Relaxed structures: Hf5NbN6

A uniaxial stress strained Hf5NbN6 along [100]. Positive strain is tensile. Indices refer to the conventional cell of the ordered crystal (C2/m). On the cubic axes of the simpler crystal in which Nb and Hf aren't told apart, [100] is of the type <210>. The atoms and the rest of the lattice relaxed, so that the only stress is the imposed one.

Hf5NbN6 (C2/m), -2% uniaxial strain along [100], relaxed in PBEsol (VASP):
{"group": "C2/m", "cell": {"a": 9.798, "b": 4.485, "c": 6.387, "beta": 108.52}, "sites": [["Hf", "2b", 0, 0.5, 0], ["Hf", "4i", 0.162, 0, 0.8278], ["Hf", "4i", 0.1698, 0, 0.3376], ["N", "2a", 0, 0, 0], ["N", "2c", 0, 0, 0.5], ["N", "4i", 0.1686, 0.5, 0.3292], ["N", "4i", 0.1698, 0.5, 0.84], ["Nb", "2d", 0, 0.5, 0.5]]}

Hf5NbN6 (C2/m), -1% uniaxial strain along [100], relaxed in PBEsol (VASP):
{"group": "C2/m", "cell": {"a": 9.898, "b": 4.48, "c": 6.358, "beta": 108.49}, "sites": [["Hf", "2b", 0, 0.5, 0], ["Hf", "4i", 0.162, 0, 0.828], ["Hf", "4i", 0.1692, 0, 0.3372], ["N", "2a", 0, 0, 0], ["N", "2c", 0, 0, 0.5], ["N", "4i", 0.1689, 0.5, 0.3295], ["N", "4i", 0.1701, 0.5, 0.8397], ["Nb", "2d", 0, 0.5, 0.5]]}

Hf5NbN6 (C2/m), +1% uniaxial strain along [100], relaxed in PBEsol (VASP):
{"group": "C2/m", "cell": {"a": 10.098, "b": 4.469, "c": 6.308, "beta": 108.49}, "sites": [["Hf", "2b", 0, 0.5, 0], ["Hf", "4i", 0.1618, 0, 0.8281], ["Hf", "4i", 0.1683, 0, 0.3365], ["N", "2a", 0, 0, 0], ["N", "2c", 0, 0, 0.5], ["N", "4i", 0.1694, 0.5, 0.3299], ["N", "4i", 0.1705, 0.5, 0.8396], ["Nb", "2d", 0, 0.5, 0.5]]}

Hf5NbN6 (C2/m), +2% uniaxial strain along [100], relaxed in PBEsol (VASP):
{"group": "C2/m", "cell": {"a": 10.198, "b": 4.464, "c": 6.285, "beta": 108.51}, "sites": [["Hf", "2b", 0, 0.5, 0], ["Hf", "4i", 0.1617, 0, 0.8281], ["Hf", "4i", 0.1677, 0, 0.3363], ["N", "2a", 0, 0, 0], ["N", "2c", 0, 0, 0.5], ["N", "4i", 0.1696, 0.5, 0.3301], ["N", "4i", 0.1708, 0.5, 0.8394], ["Nb", "2d", 0, 0.5, 0.5]]}

Hf5NbN6 (C2/m), +2% uniaxial strain along [100], other dimensions held, relaxed in PBEsol (VASP):
{"group": "C2/m", "cell": {"a": 10.198, "b": 4.474, "c": 6.345, "beta": 108.82}, "sites": [["Hf", "2b", 0, 0.5, 0], ["Hf", "4i", 0.1615, 0, 0.828], ["Hf", "4i", 0.1682, 0, 0.3365], ["N", "2a", 0, 0, 0], ["N", "2c", 0, 0, 0.5], ["N", "4i", 0.1698, 0.5, 0.3297], ["N", "4i", 0.1708, 0.5, 0.8398], ["Nb", "2d", 0, 0.5, 0.5]]}
